Li2ZnGeO4 (C2/m)

The starting structure is that of NaNiO2 (C2/m), with Na replaced by Li and Ni replaced by equal parts of Zn and Ge in one ordered arrangement.

Method
Structure relaxed by PBEsol in the program VASP. Also run on that structure: the hybrid HSE06@PBE (GPAW). Relaxed separately: the machine-learned potential MACE-MPA-0.

Computing times, on virtual CPUs of a shared server
Method | k-points | One run
PBEsol (VASP) | 9×6×9 | not given
HSE06@PBE (GPAW) | 5×3×5 | 5.5 min on 2 CPUs
MACE-MPA-0 | n/a | under 1 s on 1 CPU
One run is the wall time to compute the 8-atom cell from scratch, at fixed geometry with those k-points, plus any analysis of its bands, orbitals and charges, which differs between methods.

Structure
data_Li2ZnGeO4
_symmetry_space_group_name_H-M 'C2/m'
_symmetry_Int_Tables_number 12
_cell_length_a 9.754
_cell_length_b 2.91
_cell_length_c 5.139
_cell_angle_alpha 90
_cell_angle_beta 101.45
_cell_angle_gamma 90
loop_
_atom_site_label
_atom_site_fract_x
_atom_site_fract_y
_atom_site_fract_z
Li1 0.254 0 0.7399
O1 0.3881 0 0.1063
O2 0.1148 0 0.3423
Zn1 0 0.5 0.5
Ge1 0 0 0

Li has 6 O at 2.04 to 2.26 Å; Zn has 6 O at 2.09 to 2.10 Å; Ge has 6 O at 1.89 to 1.96 Å.

Properties
Property | PBEsol | HSE06@PBE | MACE-MPA-0
Band gap (eV) | 2.60 | 4.49 | n/a
Formation energy (eV/atom) | −1.870 | n/a | −1.879
Volume per atom (Å³) | 8.93 | n/a | 9.34
Bulk modulus (GPa) | 120 | n/a | 109
Harmonic-mean electron mass (m_e) | 0.400 | n/a | n/a
Harmonic-mean hole mass (m_e) | 1.41 | n/a | n/a
Shear modulus (GPa) | 58 | n/a | 46
Highest TO phonon at Γ (cm⁻¹) | 598 | n/a | 578

In PBEsol the gap is indirect; the valence edge is mainly O p. The force field rigid-ion Morse disagrees on the highest TO phonon at Γ, giving 820 cm⁻¹.

Stability
At 0 K, PBEsol finds no imaginary vibration at the zone centre.